Crystal record: ReFePt (P3m1)

ReFePt was modelled from MnFeNi (P3m1; itself made from Fe2Ni by substitution) by replacing Mn by Re, then replacing Ni by Pt.

How was it computed?
The geometry is from PBEsol (our DFT code, 420 eV cutoff) under symmetry constraints. Single-point runs followed with r2SCAN+SOC (VASP). Values from the hybrid HSE06 (our DFT code) follow a separate relaxation.

Computing times, on virtual CPUs of a shared AMD EPYC server
Method | k-points | One run
PBEsol (our DFT code) | 15×15×6 | 50 s on 1 CPU
r2SCAN+SOC (VASP) | 15×15×6 | not given
r2SCAN (our DFT code) | 15×15×6 | 39 s on 1 CPU
HLE17 (VASP) | 15×15×6 | not given
HSE06 (our DFT code) | 12×12×5 | 37 s on 6 CPUs
PBEsol+DMFT (w2dynamics) | 26×26×10 | not given
One run is the wall time to compute the 3-atom cell from scratch, at fixed geometry with those k-points, plus any analysis of its bands, orbitals and charges, which differs between methods. DMFT's k-points and times are for primitive cells, which can have fewer atoms, and one run covers its bands and all the iterations of its loop.

HSE06 tends to make a metal's bands too wide and its moments too large, so a GGA is often nearer to measurement. Bulk ReFePt was computed with parallel spins. At its relaxed geometry under PBEsol, the lower of two antiparallel starts ends about 30 meV per magnetic atom lower, so the moment, gap and stability given are not the ground state's.

Where are the atoms?
data_ReFePt
_symmetry_space_group_name_H-M 'P3m1'
_symmetry_Int_Tables_number 156
_cell_length_a 2.689
_cell_length_b 2.689
_cell_length_c 6.453
_cell_angle_alpha 90
_cell_angle_beta 90
_cell_angle_gamma 120
loop_
_atom_site_label
_atom_site_fract_x
_atom_site_fract_y
_atom_site_fract_z
Re1 0.3333 0.6667 0.6474
Fe1 0.6667 0.3333 0.3428
Pt1 0 0 0.0098

What is known of its stability?
At 0 K, PBEsol finds no imaginary vibration at the zone centre, though r2SCAN in our DFT code finds it unstable in this magnetic order. In PBEsol it is unstable against its elements.

What does the calculation predict?
Property | Method and value
Formation energy (eV/atom) | PBEsol gives 0.032
Spin moment per atom (μB) | PBEsol gives 0.43, HSE06 gives 1.08, r2SCAN+SOC gives 0.79
Volume per atom (Å³) | PBEsol gives 13.47
Bulk modulus (GPa) | PBEsol gives 247

It has no band gap in PBEsol, and the states at the Fermi level are mainly Fe d, Re d and Pt d. It has none in HSE06 either. The machine-learned potential PET-OMat-S disagrees on the bulk modulus, giving 137 GPa. All-electron LDA in the program FLEUR disagrees on the spin moment per atom, giving 0.00 μB. Dynamical mean-field theory (PBEsol+DMFT in w2dynamics; U = 6.6 eV and J = 0.82 eV on Fe d) describes the paramagnet at 600 K. Such results depend on U and J. The paramagnet is a Fermi liquid. It has a mass enhancement of 1.8 and unscreened d moments of up to 1.0 μB.